Relaxed structures: Nb4C2PS

In strained Nb4C2PS, one C atom in 8 was replaced by B, N or O. All runs used one cell of 32 atoms, in which the atoms and the lattice normal to the strained plane relaxed.

B substituting for C in Nb4C2PS (P-6m2), under +2.4% of biaxial strain in the (0001) plane, 1 in 8, relaxed in PBE:
{"group": "P3m1", "cell": {"a": 6.764, "c": 11.417}, "sites": [["B", "1a", 0, 0, 0.7507], ["C", "1a", 0, 0, 0.2495], ["C", "3d", 0.0001, 0.5, 0.2493], ["C", "3d", 0.5001, 0.0001, 0.7501], ["Nb", "1b", "1/3", "2/3", 0.3489], ["Nb", "1b", "1/3", "2/3", 0.65], ["Nb", "1c", "2/3", "1/3", 0.1562], ["Nb", "1c", "2/3", "1/3", 0.8438], ["Nb", "3d", 0.1665, 0.3329, 0.1563], ["Nb", "3d", 0.1709, 0.3417, 0.8465], ["Nb", "3d", 0.3329, 0.1664, 0.3489], ["Nb", "3d", 0.3384, 0.1692, 0.6491], ["P", "1c", "2/3", "1/3", 0.4983], ["P", "3d", 0.1666, 0.3332, 0.4999], ["S", "1b", "1/3", "2/3", 0.0025], ["S", "3d", 0.334, 0.167, 0]]}

N substituting for C in Nb4C2PS (P-6m2), under +2.4% of biaxial strain in the (0001) plane, 1 in 8, relaxed in PBE:
{"group": "P3m1", "cell": {"a": 6.764, "c": 11.373}, "sites": [["C", "1a", 0, 0, 0.2495], ["C", "3d", 0.0002, 0.5001, 0.2496], ["C", "3d", 0.5001, 0.0002, 0.7501], ["N", "1a", 0, 0, 0.7549], ["Nb", "1b", "1/3", "2/3", 0.3495], ["Nb", "1b", "1/3", "2/3", 0.6491], ["Nb", "1c", "2/3", "1/3", 0.1561], ["Nb", "1c", "2/3", "1/3", 0.8445], ["Nb", "3d", 0.1667, 0.3334, 0.1562], ["Nb", "3d", 0.1678, 0.3356, 0.842], ["Nb", "3d", 0.3336, 0.1668, 0.3493], ["Nb", "3d", 0.3355, 0.1678, 0.6513], ["P", "1c", "2/3", "1/3", 0.5017], ["P", "3d", 0.1662, 0.3323, 0.5004], ["S", "1b", "1/3", "2/3", 0.9975], ["S", "3d", 0.333, 0.1665, 0.0002]]}

O substituting for C in Nb4C2PS (P-6m2), under +2.4% of biaxial strain in the (0001) plane, 1 in 8, relaxed in PBE:
{"group": "P3m1", "cell": {"a": 6.764, "c": 11.435}, "sites": [["C", "1a", 0, 0, 0.2488], ["C", "3d", 0.0015, 0.5008, 0.2488], ["C", "3d", 0.5, 0, 0.7459], ["Nb", "1b", "1/3", "2/3", 0.3459], ["Nb", "1b", "1/3", "2/3", 0.6431], ["Nb", "1c", "2/3", "1/3", 0.1565], ["Nb", "1c", "2/3", "1/3", 0.8409], ["Nb", "3d", 0.1663, 0.3326, 0.1542], ["Nb", "3d", 0.1765, 0.353, 0.8436], ["Nb", "3d", 0.3335, 0.1667, 0.3471], ["Nb", "3d", 0.3421, 0.171, 0.6433], ["O", "1a", 0, 0, 0.8129], ["P", "1c", "2/3", "1/3", 0.503], ["P", "3d", 0.1648, 0.3296, 0.4991], ["S", "1b", "1/3", "2/3", 0.9951], ["S", "3d", 0.3403, 0.1702, 0.0027]]}
